Relaxed structures: GeSiC

In GeSiC, every Si atom was replaced by Sn or Pb. Each began in the structure of GeSiC, and the atoms and the lattice relaxed within its symmetry.

GeSiC (Ima2), unstable to distortion according to a learned potential, relaxed in r2SCAN (our DFT code):
{"group": "Ima2", "cell": {"a": 2.578, "b": 5.34, "c": 11.909}, "sites": [["C", "4b", 0.25, 0.0758, 0.5953], ["Ge", "4b", 0.25, 0.2356, 0.9345], ["Si", "4b", 0.25, 0.1948, 0.2202]]}

GeSiC (Ima2), unstable to distortion according to a learned potential, relaxed in PBEsol (our DFT code):
{"group": "Ima2", "cell": {"a": 2.572, "b": 5.286, "c": 11.919}, "sites": [["C", "4b", 0.25, 0.0754, 0.5937], ["Ge", "4b", 0.25, 0.2349, 0.9348], ["Si", "4b", 0.25, 0.2003, 0.2216]]}

GeSiC (Ima2), unstable to distortion according to a learned potential, relaxed in HSE06 (our DFT code):
{"group": "Ima2", "cell": {"a": 2.573, "b": 5.271, "c": 11.921}, "sites": [["C", "4b", 0.25, 0.5769, 0.5949], ["Ge", "4b", 0.25, 0.7388, 0.9343], ["Si", "4b", 0.25, 0.696, 0.2208]]}

GeSiC (Ima2), unstable to distortion according to a learned potential, relaxed in LDA (CP2K):
{"group": "Ima2", "cell": {"a": 2.555, "b": 5.289, "c": 11.735}, "sites": [["C", "4b", 0.25, 0.5748, 0.5941], ["Ge", "4b", 0.25, 0.7331, 0.935], ["Si", "4b", 0.25, 0.6976, 0.2209]]}

GeSnC (Ima2), unstable to distortion according to a learned potential, relaxed in r2SCAN (our DFT code):
{"group": "Ima2", "cell": {"a": 2.738, "b": 6.068, "c": 12.928}, "sites": [["C", "4b", 0.25, 0.0584, 0.5629], ["Ge", "4b", 0.25, 0.1951, 0.9539], ["Sn", "4b", 0.25, 0.2485, 0.7333]]}

GeSnC (Ima2), unstable to distortion according to a learned potential, relaxed in PBEsol (our DFT code):
{"group": "Ima2", "cell": {"a": 2.731, "b": 6.054, "c": 12.815}, "sites": [["C", "4b", 0.25, 0.0566, 0.5635], ["Ge", "4b", 0.25, 0.1954, 0.9539], ["Sn", "4b", 0.25, 0.2488, 0.2326]]}

GeSnC (Ima2), unstable to distortion according to a learned potential, relaxed in HSE06 (our DFT code):
{"group": "Ima2", "cell": {"a": 2.712, "b": 6.146, "c": 12.982}, "sites": [["C", "4b", 0.25, 0.0574, 0.5658], ["Ge", "4b", 0.25, 0.2048, 0.9541], ["Sn", "4b", 0.25, 0.2491, 0.2301]]}

GeSnC (Ima2), unstable to distortion according to a learned potential, relaxed in LDA (CP2K):
{"group": "Ima2", "cell": {"a": 2.701, "b": 6.024, "c": 12.641}, "sites": [["C", "4b", 0.25, 0.5566, 0.5626], ["Ge", "4b", 0.25, 0.6955, 0.9539], ["Sn", "4b", 0.25, 0.7482, 0.2335]]}
